Relaxed structures: CdZn3S2Se2

In CdZn3S2Se2, one Zn atom in 12 (site 2 of 3) was replaced by Mg or Al. All runs used one cell of 32 atoms, in which the atoms and the lattice relaxed.

CdZn3S2Se2 (Pm), relaxed in r2SCAN:
{"group": "Pm", "cell": {"a": 6.53, "b": 3.977, "c": 6.94, "beta": 90.07}, "sites": [["Cd", "1a", 0.0069, 0, 0.164], ["S", "1a", 0.1303, 0, 0.8161], ["S", "1b", 0.1352, 0.5, 0.3532], ["Se", "1a", 0.6034, 0, 0.1642], ["Se", "1b", 0.6323, 0.5, 0.6682], ["Zn", "1a", 0.4892, 0, 0.8266], ["Zn", "1b", 0.0118, 0.5, 0.6673], ["Zn", "1b", 0.491, 0.5, 0.3405]]}

CdZn3S2Se2 (Pm), relaxed in PBEsol:
{"group": "Pm", "cell": {"a": 6.489, "b": 3.95, "c": 6.889, "beta": 90.06}, "sites": [["Cd", "1a", 0.0071, 0, 0.1641], ["S", "1a", 0.1298, 0, 0.8165], ["S", "1b", 0.135, 0.5, 0.3526], ["Se", "1a", 0.6043, 0, 0.164], ["Se", "1b", 0.6323, 0.5, 0.6683], ["Zn", "1a", 0.4887, 0, 0.8266], ["Zn", "1b", 0.0118, 0.5, 0.6676], ["Zn", "1b", 0.4911, 0.5, 0.3404]]}

CdZn3S2Se2 (Pm), relaxed in r2SCAN+D4:
{"group": "Pm", "cell": {"a": 6.507, "b": 3.96, "c": 6.914, "beta": 90.08}, "sites": [["Cd", "1a", 0.0068, 0, 0.1638], ["S", "1a", 0.1303, 0, 0.816], ["S", "1b", 0.1352, 0.5, 0.3533], ["Se", "1a", 0.6034, 0, 0.164], ["Se", "1b", 0.6325, 0.5, 0.6682], ["Zn", "1a", 0.4891, 0, 0.8265], ["Zn", "1b", 0.0117, 0.5, 0.6675], ["Zn", "1b", 0.491, 0.5, 0.3406]]}

CdZn3S2Se2 (Pm), relaxed in HISS:
{"group": "Pm", "cell": {"a": 6.52, "b": 3.976, "c": 6.928, "beta": 90.05}, "sites": [["Cd", "1a", 0.0071, 0, 0.1644], ["S", "1a", 0.1299, 0, 0.8172], ["S", "1b", 0.1344, 0.5, 0.3516], ["Se", "1a", 0.6047, 0, 0.1645], ["Se", "1b", 0.6317, 0.5, 0.6681], ["Zn", "1a", 0.4894, 0, 0.8271], ["Zn", "1b", 0.0119, 0.5, 0.6671], ["Zn", "1b", 0.4909, 0.5, 0.34]]}

Mg substituting for Zn (site 2 of 3) in CdZn3S2Se2 (Pm), 1 in 12, relaxed in r2SCAN:
32
Lattice="-6.5455 0 -6.9572 6.5527 0 -6.964 6.5491 -7.9801 -0.0034" pbc="T T T"
Se 3.961 -4.005 -12.792
Cd 0.082 0 -12.768
Zn 3.22 -2.018 -11.571
Zn 3.226 -5.979 -11.534
S 0.893 -2.005 -11.457
Se 4.13 -5.986 -9.258
Zn 6.606 -5.978 -9.282
Se 4.183 -2.059 -9.32
Se -2.42 -1.994 -9.254
Zn 0.057 -2.002 -9.279
S 0.863 -3.981 -8.238
Zn 3.208 -3.993 -8.172
S 7.412 -3.999 -8.242
Zn -3.35 0 -8.161
S 0.774 0 -8.237
Mg 3.211 0 -8.169
Cd 0.048 -3.989 -5.819
Se 3.958 -3.975 -5.831
Cd 6.597 -3.991 -5.822
Se -2.617 0 -5.809
Cd 0.02 0 -5.802
Se 3.991 0 -5.743
Zn 3.217 -5.963 -4.61
Zn 3.222 -2.001 -4.573
S 0.89 -5.975 -4.496
S 7.445 -5.986 -4.516
S 0.896 -1.994 -4.513
Se 4.179 -5.921 -2.359
Zn 6.652 -5.969 -2.329
Zn 0.103 -2.011 -2.326
S 0.845 0 -1.284
Zn 3.204 -3.987 -1.212

Mg substituting for Zn (site 2 of 3) in CdZn3S2Se2 (Pm), 1 in 12, relaxed in PBEsol:
32
Lattice="-6.5065 0 -6.9073 6.513 0 -6.9135 6.5098 -7.9282 -0.0031" pbc="T T T"
Se 3.943 -3.98 -12.7
Cd 0.083 0 -12.676
Zn 3.201 -2.005 -11.49
Zn 3.206 -5.938 -11.45
S 0.886 -1.992 -11.378
Se 4.163 -2.053 -9.257
Se 4.102 -5.946 -9.188
Zn 6.563 -5.937 -9.215
Se -2.408 -1.982 -9.185
Zn 0.054 -1.992 -9.212
S 0.855 -3.954 -8.175
S 7.364 -3.974 -8.179
S 0.751 0 -8.176
Zn 3.184 -3.965 -8.111
Zn -3.333 0 -8.101
Mg 3.185 0 -8.112
Cd 0.048 -3.963 -5.777
Cd 6.558 -3.965 -5.78
Se 3.94 -3.948 -5.79
Se -2.597 0 -5.767
Cd 0.02 0 -5.758
Se 3.976 0 -5.694
Zn 3.197 -5.923 -4.579
S 0.883 -5.936 -4.468
S 7.399 -5.947 -4.489
S 0.889 -1.981 -4.486
Zn 3.203 -1.99 -4.539
Se 4.16 -5.875 -2.346
Zn 6.616 -5.93 -2.311
Zn 0.107 -1.998 -2.308
S 0.838 0 -1.272
Zn 3.181 -3.963 -1.201

Mg substituting for Zn (site 2 of 3) in CdZn3S2Se2 (Pm), 1 in 12, relaxed in HISS:
32
Lattice="-6.5353 0 -6.9444 6.5414 0 -6.9501 6.5383 -7.9771 -0.0028" pbc="T T T"
Se 3.962 -4.002 -12.764
Cd 0.078 0 -12.741
Zn 3.214 -2.015 -11.551
Zn 3.218 -5.977 -11.516
S 0.886 -2.003 -11.447
Zn 6.597 -5.976 -9.266
Se 4.17 -2.057 -9.299
Zn 0.058 -2.001 -9.263
Se 4.119 -5.984 -9.241
Se -2.419 -1.993 -9.238
S 0.858 -3.98 -8.215
Zn 3.204 -3.993 -8.152
S 7.396 -3.997 -8.218
S 0.771 0 -8.215
Mg 3.204 0 -8.152
Zn -3.342 0 -8.142
Cd 0.049 -3.988 -5.805
Se 3.959 -3.975 -5.816
Cd 6.587 -3.989 -5.808
Se -2.602 0 -5.796
Cd 0.024 0 -5.789
Se 3.989 0 -5.733
Zn 3.211 -5.962 -4.603
Zn 3.215 -2 -4.568
S 0.883 -5.974 -4.499
S 7.426 -5.983 -4.517
S 0.888 -1.994 -4.514
Se 4.167 -5.92 -2.352
Zn 6.64 -5.968 -2.325
Zn 0.101 -2.009 -2.322
S 0.842 0 -1.273
Zn 3.201 -3.984 -1.205

Mg substituting for Zn (site 2 of 3) in CdZn3S2Se2 (Pm), 1 in 12, relaxed in HSE06:
32
Lattice="-6.5721 0 -6.9877 6.5777 0 -6.9929 6.5749 -8.0288 -0.0026" pbc="T T T"
Se 3.985 -4.028 -12.842
Cd 0.078 0 -12.82
Zn 3.237 -6.017 -11.588
Zn 3.233 -2.027 -11.621
S 0.89 -2.015 -11.519
Se 4.19 -2.066 -9.353
Se 4.142 -6.023 -9.299
Zn 6.635 -6.015 -9.323
Se -2.433 -2.006 -9.296
Zn 0.06 -2.014 -9.32
S 0.86 -4.007 -8.265
S 7.435 -4.022 -8.268
S 0.781 0 -8.265
Zn 3.221 -4.018 -8.203
Zn -3.362 0 -8.192
Mg 3.221 0 -8.202
Se 3.982 -4.001 -5.852
Cd 0.051 -4.014 -5.84
Cd 6.626 -4.015 -5.843
Se -2.615 0 -5.832
Cd 0.027 0 -5.826
Se 4.01 0 -5.774
Zn 3.23 -6.002 -4.631
Zn 3.234 -2.012 -4.598
S 0.887 -6.013 -4.529
S 7.466 -6.022 -4.546
S 0.891 -2.006 -4.543
Se 4.187 -5.963 -2.363
Zn 6.676 -6.007 -2.339
Zn 0.101 -2.022 -2.337
S 0.845 0 -1.28
Zn 3.218 -4.011 -1.212

Al substituting for Zn (site 2 of 3) in CdZn3S2Se2 (Pm), 1 in 12, relaxed in r2SCAN:
32
Lattice="-6.5668 0 -6.9697 6.5759 0 -6.9783 6.5713 -7.9957 -0.0043" pbc="T T T"
Se 3.97 -3.982 -12.793
Cd 0.075 0 -12.818
Zn 3.201 -5.958 -11.57
Zn 3.201 -1.979 -11.602
S 0.883 -1.996 -11.489
Se 4.177 -5.996 -9.305
Zn 6.67 -5.954 -9.31
Se -2.394 -2 -9.301
Zn 0.099 -2.042 -9.306
Se 4.142 -1.969 -9.267
S 0.861 -4.012 -8.256
S 7.432 -3.983 -8.261
S 0.937 0 -8.272
Zn 3.201 -4.035 -8.159
Zn -3.337 0 -8.192
Al 3.225 0 -8.18
Se 3.947 0 -5.868
Cd 0.047 -3.996 -5.832
Se 3.965 -4.013 -5.819
Cd 6.618 -4 -5.837
Se -2.594 0 -5.839
Cd 0.053 0 -5.815
Zn 3.197 -6.017 -4.628
Zn 3.196 -2.037 -4.596
S 0.878 -5.999 -4.515
S 7.449 -5.994 -4.508
S 0.878 -2.001 -4.504
Se 4.137 -6.027 -2.293
Zn 6.691 -6.014 -2.309
Zn 0.12 -1.981 -2.305
S 0.879 0 -1.284
Zn 3.197 -3.961 -1.185

Al substituting for Zn (site 2 of 3) in CdZn3S2Se2 (Pm), 1 in 12, relaxed in PBEsol:
32
Lattice="-6.5254 0 -6.9181 6.5331 0 -6.9253 6.5292 -7.9448 -0.0036" pbc="T T T"
Se 3.951 -3.957 -12.698
Cd 0.076 0 -12.722
Zn 3.182 -5.921 -11.485
Zn 3.183 -1.967 -11.515
S 0.875 -1.983 -11.408
Se 4.147 -5.958 -9.233
Zn 6.624 -5.919 -9.239
Se -2.382 -1.987 -9.23
Zn 0.095 -2.026 -9.235
Se 4.119 -1.969 -9.203
S 0.849 -3.985 -8.191
S 7.379 -3.96 -8.194
S 0.906 0 -8.205
Zn 3.176 -4.008 -8.098
Zn -3.321 0 -8.13
Al 3.201 0 -8.117
Cd 0.048 -3.972 -5.787
Se 3.947 -3.987 -5.777
Cd 6.578 -3.973 -5.791
Se -2.57 0 -5.796
Cd 0.055 0 -5.767
Se 3.933 0 -5.808
Zn 3.179 -5.978 -4.593
Zn 3.178 -2.024 -4.563
S 0.872 -5.962 -4.486
S 7.4 -5.955 -4.48
S 0.871 -1.99 -4.476
Se 4.116 -5.975 -2.281
Zn 6.646 -5.974 -2.291
Zn 0.117 -1.97 -2.288
S 0.869 0 -1.272
Zn 3.172 -3.937 -1.176

Al substituting for Zn (site 2 of 3) in CdZn3S2Se2 (Pm), 1 in 12, relaxed in r2SCAN+D4:
32
Lattice="-6.5419 0 -6.9415 6.5531 0 -6.9521 6.5475 -7.9619 -0.0053" pbc="T T T"
Cd 0.077 0 -12.769
Se 3.958 -3.966 -12.744
Zn 3.191 -1.971 -11.556
Zn 3.191 -5.934 -11.525
S 0.881 -1.988 -11.443
Se 4.165 -5.972 -9.27
Zn 6.647 -5.93 -9.273
Se -2.382 -1.99 -9.264
Zn 0.099 -2.031 -9.267
Se 4.131 -1.963 -9.232
S 0.86 -3.995 -8.225
S 7.407 -3.967 -8.23
Zn -3.325 0 -8.159
S 0.934 0 -8.241
Zn 3.192 -4.018 -8.129
Al 3.216 0 -8.149
Cd 0.048 -3.979 -5.811
Se 3.952 -3.996 -5.797
Cd 6.595 -3.983 -5.817
Se -2.585 0 -5.815
Cd 0.053 0 -5.797
Se 3.934 0 -5.844
Zn 3.186 -5.99 -4.609
Zn 3.185 -2.027 -4.579
S 0.875 -5.974 -4.496
S 7.422 -5.97 -4.491
S 0.875 -1.992 -4.486
Se 4.125 -5.999 -2.286
Zn 6.665 -5.988 -2.3
Zn 0.118 -1.974 -2.295
S 0.876 0 -1.28
Zn 3.186 -3.944 -1.182

Al substituting for Zn (site 2 of 3) in CdZn3S2Se2 (Pm), 1 in 12, relaxed in HSE06:
32
Lattice="-6.59 0 -7.0078 6.5966 0 -7.0141 6.5933 -8.0412 -0.0031" pbc="T T T"
Se 3.989 -4.005 -12.856
Cd 0.066 0 -12.882
Zn 3.213 -1.987 -11.661
Zn 3.214 -5.994 -11.629
S 0.879 -2.007 -11.565
Se 4.187 -6.026 -9.351
Zn 6.693 -5.983 -9.37
Zn 0.1 -2.058 -9.367
Se -2.406 -2.015 -9.348
Se 4.142 -1.971 -9.313
S 0.854 -4.038 -8.293
S 7.447 -4.003 -8.297
S 0.939 0 -8.316
Zn 3.213 -4.051 -8.196
Zn -3.341 0 -8.233
Al 3.233 0 -8.224
Cd 0.047 -4.017 -5.859
Cd 6.641 -4.024 -5.862
Se -2.589 0 -5.869
Se 3.959 0 -5.904
Se 3.986 -4.036 -5.845
Cd 0.063 0 -5.842
Zn 3.21 -6.054 -4.65
S 0.876 -6.034 -4.554
Zn 3.21 -2.047 -4.618
S 7.469 -6.028 -4.539
S 0.876 -2.014 -4.536
Se 4.138 -6.07 -2.302
Zn 6.71 -6.053 -2.324
Zn 0.117 -1.988 -2.321
S 0.88 0 -1.28
Zn 3.21 -3.99 -1.186
